Computed properties of Au2HgGeS3Se (Cm)

This crystal was built from Cu2HgGeS3Se (Cm) by replacing Cu by Au.

Structure relaxed by PBEsol in the program GPAW. Relaxed separately: the hybrid HSE06 (VASP), the machine-learned potential PET-OMAD-S and r2SCAN (GPAW).

Computing times, on virtual CPUs of a shared Intel Xeon server
Method | k-points | One run
PBEsol (GPAW) | 5×5×5 | 2.4 min on 2 CPUs
r2SCAN (GPAW) | 5×5×5 | 3.9 min on 4 CPUs
PBE0-1/3 (VASP) | 3×3×3 | not given
HSE06 (VASP) | 3×3×3 | not given
PET-OMAD-S | n/a | under 1 s on 1 CPU
One run is the wall time to compute the 8-atom cell from scratch, at fixed geometry with those k-points, plus any analysis of its bands, orbitals and charges, which differs between methods. Semilocal runs correct the energies, forces and stresses of PBE0-1/3 (VASP) and HSE06 (VASP) for a coarse k-mesh, and a single run's time leaves them out.

Spin-orbit coupling is left out of the properties listed below, though the crystal holds Hg. The formation energy's elemental references include the S8 molecule. The HSE06 k-mesh is coarse, which can put its gap about 0.1 eV off. A review of the runs doubts the volume per atom, band gap, harmonic-mean electron mass, harmonic-mean hole mass and formation energy from HSE06 (VASP) and PBE0-1/3 (VASP), as this method may have relaxed the cell to another structure than the given one.

data_Au2HgGeS3Se
_symmetry_space_group_name_H-M 'Cm'
_symmetry_Int_Tables_number 8
_cell_length_a 8.275
_cell_length_b 7.91
_cell_length_c 6.862
_cell_angle_alpha 90
_cell_angle_beta 125.69
_cell_angle_gamma 90
loop_
_atom_site_label
_atom_site_fract_x
_atom_site_fract_y
_atom_site_fract_z
S1 0.833 0 0.6925
S2 0.3931 0.2732 0.2472
Au1 0.0527 0.2022 0.9952
Ge1 0.9751 0 0.494
Se1 0.3308 0 0.7777
Hg1 0.4155 0 0.4707

Hg has 3 S at 2.59 to 2.85 and 1 Se at 2.58 Å; Ge has 3 S at 2.26 to 2.28 and 1 Se at 2.40 Å; Au has 3 S at 2.36 to 2.73 and 1 Se at 2.82 Å.

At 0 K, PBEsol finds a vibration that is very soft or unstable.

Property | PBEsol | HSE06 | PET-OMAD-S | r2SCAN
Band gap (eV) | 0.16 | 1.37 | n/a | 0.61
Formation energy (eV/atom) | −0.118 | −0.157 | −0.106 | −0.170
Volume per atom (Å³) | 22.80 | 25.46 | 22.73 | 24.31
Bulk modulus (GPa) | n/a | n/a | 38 | n/a
Harmonic-mean electron mass (m_e) | n/a | 0.483 | n/a | n/a
Harmonic-mean hole mass (m_e) | n/a | 0.53 | n/a | 0.46